Relaxed structures: Ag3CuIn4Te8

In Ag3CuIn4Te8, one Te atom in 16 (next to 1 Ag, 1 Cu and 2 In) was replaced by As, Sb or Bi. All runs used one cell of 32 atoms, in which the atoms and the lattice relaxed.

Ag3CuIn4Te8 (P-4), relaxed in r2SCAN+rVV10:
{"group": "P-4", "cell": {"a": 6.395, "c": 12.717}, "sites": [["Ag", "1a", 0, 0, 0], ["Ag", "2g", 0, 0.5, 0.2578], ["Cu", "1d", 0.5, 0.5, 0.5], ["In", "1b", 0, 0, 0.5], ["In", "1c", 0.5, 0.5, 0], ["In", "2g", 0, 0.5, 0.7464], ["Te", "4h", 0.2426, 0.2505, 0.1276], ["Te", "4h", 0.2641, 0.7337, 0.3834]]}

Ag3CuIn4Te8 (P-4), relaxed in HSE06:
{"group": "P-4", "cell": {"a": 6.452, "c": 12.79}, "sites": [["Ag", "1a", 0, 0, 0], ["Ag", "2g", 0, 0.5, 0.2567], ["Cu", "1d", 0.5, 0.5, 0.5], ["In", "1b", 0, 0, 0.5], ["In", "1c", 0.5, 0.5, 0], ["In", "2g", 0, 0.5, 0.7466], ["Te", "4h", 0.2468, 0.2502, 0.1273], ["Te", "4h", 0.2613, 0.2624, 0.6173]]}

As substituting for Te (next to 1 Ag, 1 Cu and 2 In) in Ag3CuIn4Te8 (P-4), 1 in 16, relaxed in r2SCAN:
32
Lattice="6.3778 -6.3707 -0.0056 -6.3692 -6.362 0.0012 0.0111 -6.3705 -12.8474" pbc="T T T"
In -3.157 -15.906 -12.842
Ag 0.019 -12.722 -12.832
In -3.173 -9.569 -12.812
Ag 0.018 -6.377 -12.832
Te -1.557 -14.294 -11.19
Te -4.808 -11.162 -11.169
Te 1.549 -11.106 -11.184
Te -1.518 -7.972 -11.171
Ag -0.022 -15.929 -9.551
In 3.213 -12.71 -9.578
In -3.32 -12.884 -9.463
Ag 0.128 -9.435 -9.423
Te -1.679 -11.028 -7.978
Te 1.691 -14.431 -7.932
Te 4.716 -11.054 -7.879
As 1.72 -8.135 -7.897
In 0.149 -6.512 -6.579
In 0.002 -12.702 -6.457
Cu 3.106 -9.454 -6.505
Cu -3.146 -9.564 -6.431
Te -1.671 -8.019 -4.958
Te 4.66 -8.035 -4.962
Te 1.693 -4.704 -4.97
Te 1.712 -11.029 -4.943
In -0.008 -9.535 -3.271
Ag -3.18 -6.363 -3.329
Ag 3.178 -6.357 -3.318
In -0.001 -3.194 -3.301
Te -4.778 -7.912 -1.656
Te -1.586 -11.194 -1.638
Te 1.605 -7.913 -1.624
Te -1.593 -4.818 -1.643

As substituting for Te (next to 1 Ag, 1 Cu and 2 In) in Ag3CuIn4Te8 (P-4), 1 in 16, relaxed in PBEsol:
32
Lattice="6.3058 -6.2945 -0.0043 -6.3008 -6.2895 -0.001 0.0058 -6.297 -12.7513" pbc="T T T"
In -3.126 -15.721 -12.744
Ag 0.012 -12.571 -12.737
In -3.148 -9.455 -12.719
Ag 0.014 -6.297 -12.736
Te -1.513 -14.125 -11.103
Te -4.788 -11.036 -11.082
Te 1.493 -10.976 -11.102
Te -1.477 -7.877 -11.092
Ag -0.025 -15.742 -9.48
In 3.172 -12.558 -9.506
In -3.29 -12.742 -9.384
Ag 0.103 -9.335 -9.374
Te 1.663 -14.29 -7.877
Te -1.667 -10.875 -7.927
Te 4.666 -10.896 -7.819
As 1.687 -8.089 -7.847
In 0.148 -6.443 -6.533
In -0.004 -12.552 -6.408
Cu -3.119 -9.449 -6.386
Cu 3.084 -9.359 -6.447
Te 1.718 -10.902 -4.903
Te -1.686 -7.918 -4.922
Te 4.579 -7.937 -4.919
Te 1.696 -4.653 -4.932
Ag -3.147 -6.286 -3.299
Ag 3.139 -6.281 -3.292
In 0.001 -3.151 -3.273
In -0.015 -9.422 -3.249
Te -1.574 -11.096 -1.628
Te -4.724 -7.786 -1.64
Te 1.582 -7.787 -1.616
Te -1.577 -4.79 -1.631

As substituting for Te (next to 1 Ag, 1 Cu and 2 In) in Ag3CuIn4Te8 (P-4), 1 in 16, relaxed in r2SCAN+rVV10:
32
Lattice="6.3351 -6.325 -0.0053 -6.3285 -6.3184 0.0005 0.0092 -6.3263 -12.7824" pbc="T T T"
In -3.137 -15.795 -12.775
Ag 0.021 -12.63 -12.769
Ag 0.018 -6.332 -12.768
In -3.155 -9.505 -12.746
Te -1.541 -14.189 -11.134
Te -4.787 -11.085 -11.109
Te 1.526 -11.023 -11.126
Te -1.504 -7.917 -11.115
Ag -0.028 -15.815 -9.499
In 3.188 -12.618 -9.531
In -3.303 -12.8 -9.413
Ag 0.119 -9.366 -9.376
Te 1.677 -14.335 -7.893
Te -1.673 -10.947 -7.945
As 1.71 -8.091 -7.855
Te 4.684 -10.972 -7.835
Cu 3.093 -9.395 -6.467
In 0.15 -6.47 -6.547
In -0.001 -12.611 -6.426
Cu -3.128 -9.497 -6.401
Te 1.703 -10.95 -4.918
Te -1.667 -7.962 -4.935
Te 4.624 -7.977 -4.936
Te 1.683 -4.67 -4.948
In -0.012 -9.468 -3.252
Ag -3.162 -6.319 -3.316
Ag 3.153 -6.311 -3.305
In -0.002 -3.17 -3.283
Te -1.58 -11.126 -1.63
Te -4.746 -7.85 -1.648
Te 1.595 -7.852 -1.617
Te -1.585 -4.793 -1.637

As substituting for Te (next to 1 Ag, 1 Cu and 2 In) in Ag3CuIn4Te8 (P-4), 1 in 16, relaxed in HSE06:
32
Lattice="6.4149 -6.4083 -0.0171 -6.3799 -6.3733 0.0212 0.0561 -6.3863 -12.8061" pbc="T T T"
Ag 0.076 -12.766 -12.785
In -3.124 -9.59 -12.765
Ag 0.063 -6.395 -12.799
Te -1.528 -14.332 -11.145
Te -4.756 -11.176 -11.126
Te 1.635 -11.139 -11.148
Te -1.493 -7.979 -11.124
Ag 0.032 -15.986 -9.525
In 3.275 -12.765 -9.548
In -3.284 -12.911 -9.44
Ag 0.16 -9.492 -9.41
Te 1.734 -14.457 -7.909
Te -1.633 -11.083 -7.934
Te 4.789 -11.126 -7.867
As 1.759 -8.129 -7.877
In 0.167 -6.531 -6.558
Cu 3.153 -9.506 -6.493
In 0.046 -12.756 -6.427
Cu -3.127 -9.587 -6.389
Te 1.729 -11.083 -4.909
Te 4.723 -8.062 -4.948
Te -1.621 -8.03 -4.919
Te 1.698 -4.736 -4.943
In 0.026 -9.571 -3.257
Ag -3.169 -6.385 -3.295
Ag 3.215 -6.389 -3.299
In 0.007 -3.214 -3.302
Te -1.561 -11.205 -1.619
Te -4.784 -7.95 -1.636
Te 1.635 -7.96 -1.606
Te -1.581 -4.81 -1.623
In -3.162 -9.564 0.007

Sb substituting for Te (next to 1 Ag, 1 Cu and 2 In) in Ag3CuIn4Te8 (P-4), 1 in 16, relaxed in r2SCAN:
32
Lattice="6.4182 -6.4178 -0.0088 -6.3815 -6.381 0.0212 0.0479 -6.3872 -12.8925" pbc="T T T"
Ag 0.086 -19.151 -12.853
In -3.095 -15.961 -12.869
Te -1.468 -14.335 -11.251
Te 1.632 -11.19 -11.253
Te -4.768 -11.132 -11.221
Te -1.495 -7.968 -11.22
Ag 0.028 -15.983 -9.575
In -3.241 -12.868 -9.587
In 3.267 -12.785 -9.597
Ag 0.057 -9.607 -9.571
Te -1.66 -11.076 -7.956
Te 1.744 -14.497 -7.943
Te 4.781 -11.108 -7.92
Sb 1.752 -8.242 -7.936
In 0.042 -12.781 -6.465
In 0.106 -6.488 -6.522
Cu -3.14 -9.587 -6.425
Cu 3.235 -9.638 -6.418
Te 4.717 -8.081 -4.959
Te 1.701 -4.693 -4.965
Te 1.738 -11.135 -4.9
Te -1.686 -8.048 -4.922
Ag 3.222 -6.362 -3.357
In 0.013 -9.578 -3.276
Ag -3.185 -6.407 -3.262
In 0.02 -3.181 -3.283
Te 1.65 -7.942 -1.672
Te -1.563 -11.23 -1.628
Te -4.789 -7.936 -1.584
Te -1.582 -4.811 -1.637
In 3.231 -9.585 -0.003
Ag 0.04 -6.389 -0.039

Sb substituting for Te (next to 1 Ag, 1 Cu and 2 In) in Ag3CuIn4Te8 (P-4), 1 in 16, relaxed in PBEsol:
32
Lattice="6.347 -6.3456 -0.0054 -6.3096 -6.3081 0.0176 0.0411 -6.3149 -12.7904" pbc="T T T"
Ag 0.081 -18.93 -12.753
In -3.063 -15.78 -12.763
Te -1.425 -14.171 -11.155
Te 1.575 -11.066 -11.163
Te -4.75 -11.006 -11.13
Te -1.455 -7.875 -11.137
Ag 0.029 -15.798 -9.5
In -3.213 -12.725 -9.505
In 3.228 -12.638 -9.519
Ag 0.04 -9.5 -9.516
Te 1.72 -14.362 -7.882
Te 4.735 -10.954 -7.857
Te -1.643 -10.924 -7.903
Sb 1.724 -8.19 -7.876
In 0.105 -6.419 -6.477
In 0.038 -12.634 -6.415
Cu -3.109 -9.476 -6.379
Cu 3.209 -9.541 -6.355
Te 1.745 -11.014 -4.855
Te 4.635 -7.985 -4.91
Te -1.699 -7.949 -4.884
Te 1.706 -4.645 -4.924
In 0.009 -9.467 -3.254
Ag 3.184 -6.288 -3.325
In 0.022 -3.139 -3.255
Ag -3.151 -6.332 -3.233
Te 1.628 -7.819 -1.662
Te -1.546 -11.134 -1.617
Te -4.731 -7.814 -1.568
Te -1.564 -4.787 -1.624
In 3.192 -9.474 -0.004
Ag 0.038 -6.317 -0.038

Sb substituting for Te (next to 1 Ag, 1 Cu and 2 In) in Ag3CuIn4Te8 (P-4), 1 in 16, relaxed in r2SCAN+rVV10:
32
Lattice="6.3782 -6.3756 -0.0077 -6.3369 -6.3343 0.0219 0.0496 -6.3409 -12.8238" pbc="T T T"
Ag 0.095 -19.009 -12.78
In -3.064 -15.847 -12.795
Te -1.443 -14.226 -11.189
Te 1.619 -11.111 -11.192
Te -4.738 -11.044 -11.155
Te -1.473 -7.908 -11.159
Ag 0.025 -15.868 -9.519
In -3.221 -12.78 -9.535
In 3.25 -12.695 -9.545
Ag 0.054 -9.544 -9.524
Te 1.738 -14.402 -7.9
Te -1.65 -10.995 -7.916
Te 4.756 -11.029 -7.871
Sb 1.745 -8.202 -7.893
In 0.111 -6.448 -6.491
In 0.045 -12.69 -6.433
Cu 3.221 -9.579 -6.374
Cu -3.116 -9.517 -6.392
Te 1.734 -11.06 -4.869
Te -1.678 -7.989 -4.895
Te 4.684 -8.024 -4.93
Te 1.693 -4.658 -4.941
In 0.015 -9.51 -3.258
Ag 3.203 -6.313 -3.345
In 0.021 -3.155 -3.263
Ag -3.165 -6.365 -3.242
Te 1.647 -7.88 -1.667
Te -1.549 -11.158 -1.618
Te -4.754 -7.873 -1.568
Te -1.572 -4.784 -1.628
In 3.215 -9.517 -0.002
Ag 0.048 -6.344 -0.046

Sb substituting for Te (next to 1 Ag, 1 Cu and 2 In) in Ag3CuIn4Te8 (P-4), 1 in 16, relaxed in HSE06:
32
Lattice="6.4381 -6.4598 -0.0101 -6.3818 -6.4034 0.037 0.075 -6.4046 -12.8621" pbc="T T T"
Ag 0.13 -19.234 -12.82
Te -1.456 -14.391 -11.216
Te -4.724 -11.165 -11.191
Te 1.697 -11.229 -11.221
Te -1.478 -7.985 -11.183
Ag 0.065 -16.053 -9.554
In -3.215 -12.907 -9.572
In 3.306 -12.846 -9.572
Ag 0.074 -9.673 -9.568
Te 1.769 -14.533 -7.924
Te 4.831 -11.188 -7.91
Te -1.618 -11.146 -7.922
Sb 1.78 -8.245 -7.912
In 0.116 -6.506 -6.498
In 0.073 -12.844 -6.433
Cu 3.263 -9.712 -6.399
Cu -3.127 -9.616 -6.391
Te 1.736 -11.197 -4.862
Te -1.637 -8.071 -4.886
Te 4.753 -8.109 -4.947
Te 1.694 -4.722 -4.939
In 0.036 -9.619 -3.254
Ag 3.236 -6.397 -3.333
In 0.014 -3.198 -3.286
Ag -3.173 -6.435 -3.235
Te -1.545 -11.254 -1.608
Te -4.791 -7.987 -1.575
Te 1.673 -8 -1.644
Te -1.571 -4.809 -1.62
In -3.139 -9.611 0.025
In 3.26 -9.64 0.005
Ag 0.048 -6.421 -0.03

Bi substituting for Te (next to 1 Ag, 1 Cu and 2 In) in Ag3CuIn4Te8 (P-4), 1 in 16, relaxed in r2SCAN:
32
Lattice="6.4261 -6.4322 -0.0157 -6.3929 -6.3989 0.035 0.0666 -6.3964 -12.9125" pbc="T T T"
Ag 0.112 -19.155 -12.866
In -3.072 -15.976 -12.878
Te -1.445 -14.342 -11.275
Te 1.672 -11.219 -11.291
Te -4.745 -11.125 -11.232
Te -1.48 -7.949 -11.249
Ag -0.042 -9.731 -9.685
Ag 0.036 -16 -9.599
In -3.242 -12.892 -9.605
In 3.282 -12.813 -9.607
Te 1.757 -14.523 -7.954
Bi 1.757 -8.365 -7.964
Te -1.67 -11.108 -7.94
Te 4.819 -11.132 -7.949
In 0.048 -12.819 -6.473
In 0.128 -6.503 -6.511
Cu -3.143 -9.592 -6.414
Cu 3.336 -9.769 -6.337
Te 4.725 -8.081 -4.962
Te 1.701 -4.677 -4.967
Te 1.726 -11.175 -4.881
Te -1.693 -8.048 -4.913
Ag 3.227 -6.349 -3.366
In 0.005 -9.583 -3.275
In 0.021 -3.176 -3.276
Ag -3.188 -6.427 -3.229
Te 1.664 -7.952 -1.691
Te -1.565 -11.237 -1.623
Te -4.805 -7.948 -1.559
Te -1.582 -4.807 -1.631
Ag 0.051 -6.406 -0.059
In 3.237 -9.59 -0.01

Bi substituting for Te (next to 1 Ag, 1 Cu and 2 In) in Ag3CuIn4Te8 (P-4), 1 in 16, relaxed in PBEsol:
32
Lattice="6.3528 -6.3545 -0.0096 -6.3186 -6.3203 0.0276 0.0532 -6.3196 -12.8282" pbc="T T T"
Ag 0.096 -18.924 -12.785
In -3.047 -15.784 -12.79
Te -1.404 -14.169 -11.195
Te 1.606 -11.089 -11.216
Te -4.736 -10.993 -11.162
Te -1.45 -7.853 -11.184
Ag -0.052 -9.603 -9.635
Ag 0.035 -15.804 -9.535
In -3.214 -12.736 -9.544
In 3.236 -12.655 -9.54
Te 1.729 -14.379 -7.903
Te 4.765 -10.966 -7.896
Te -1.654 -10.945 -7.902
Bi 1.727 -8.297 -7.912
In 0.118 -6.426 -6.472
In 0.041 -12.662 -6.433
Cu -3.112 -9.477 -6.382
Cu 3.297 -9.65 -6.285
Te 4.643 -7.981 -4.916
Te -1.709 -7.945 -4.884
Te 1.704 -4.627 -4.933
Te 1.732 -11.049 -4.843
In -0.001 -9.466 -3.258
Ag 3.188 -6.272 -3.34
Ag -3.155 -6.347 -3.208
In 0.025 -3.131 -3.249
Te 1.64 -7.822 -1.686
Te -1.55 -11.134 -1.616
Te -1.565 -4.781 -1.623
Te -4.745 -7.819 -1.545
Ag 0.047 -6.329 -0.06
In 3.194 -9.471 -0.012

Bi substituting for Te (next to 1 Ag, 1 Cu and 2 In) in Ag3CuIn4Te8 (P-4), 1 in 16, relaxed in r2SCAN+rVV10:
32
Lattice="6.3856 -6.3863 -0.0155 -6.349 -6.3495 0.0366 0.0698 -6.3469 -12.8445" pbc="T T T"
Ag 0.125 -19 -12.795
In -3.04 -15.852 -12.803
Te -1.417 -14.221 -11.214
Te 1.662 -11.133 -11.23
Te -4.714 -11.03 -11.162
Te -1.456 -7.881 -11.191
In -3.223 -12.801 -9.551
In 3.265 -12.718 -9.554
Ag -0.047 -9.661 -9.637
Ag 0.029 -15.877 -9.543
Te 1.75 -14.424 -7.912
Te -1.662 -11.023 -7.899
Te 4.796 -11.048 -7.901
Bi 1.751 -8.326 -7.924
In 0.137 -6.464 -6.482
In 0.051 -12.725 -6.442
Cu -3.118 -9.519 -6.381
Cu 3.319 -9.703 -6.295
Te -1.685 -7.982 -4.887
Te 4.691 -8.02 -4.934
Te 1.692 -4.639 -4.945
Te 1.721 -11.097 -4.85
Ag 3.208 -6.294 -3.357
In 0.005 -9.51 -3.258
In 0.02 -3.149 -3.257
Ag -3.17 -6.383 -3.207
Te 1.662 -7.886 -1.688
Te -1.552 -11.159 -1.613
Te -1.572 -4.778 -1.622
Te -4.772 -7.882 -1.541
Ag 0.063 -6.355 -0.068
In 3.222 -9.517 -0.008

Bi substituting for Te (next to 1 Ag, 1 Cu and 2 In) in Ag3CuIn4Te8 (P-4), 1 in 16, relaxed in HSE06:
32
Lattice="6.4511 -6.4565 -0.0173 -6.4086 -6.4138 0.0388 0.077 -6.4137 -12.8908" pbc="T T T"
Ag 0.129 -19.218 -12.853
Te -1.455 -14.385 -11.26
Te 1.713 -11.241 -11.267
Te -4.732 -11.161 -11.218
Te -1.494 -7.968 -11.231
Ag -0.034 -9.759 -9.686
Ag 0.056 -16.048 -9.595
In -3.232 -12.921 -9.598
In 3.304 -12.853 -9.594
Te 4.858 -11.195 -7.95
Te 1.764 -14.54 -7.949
Te -1.645 -11.162 -7.933
Bi 1.778 -8.356 -7.94
In 0.061 -12.859 -6.458
In 0.125 -6.516 -6.495
Cu -3.147 -9.614 -6.397
Cu 3.372 -9.826 -6.316
Te 1.71 -11.214 -4.861
Te -1.663 -8.062 -4.89
Te 4.769 -8.1 -4.949
Te 1.689 -4.705 -4.948
In 0.012 -9.61 -3.261
Ag 3.237 -6.38 -3.348
In 0.021 -3.19 -3.275
Ag -3.192 -6.439 -3.218
Te 1.671 -7.995 -1.671
Te -1.565 -11.251 -1.617
Te -4.816 -7.986 -1.562
Te -1.581 -4.801 -1.624
In -3.146 -9.604 0.027
In 3.256 -9.627 -0.01
Ag 0.055 -6.417 -0.05
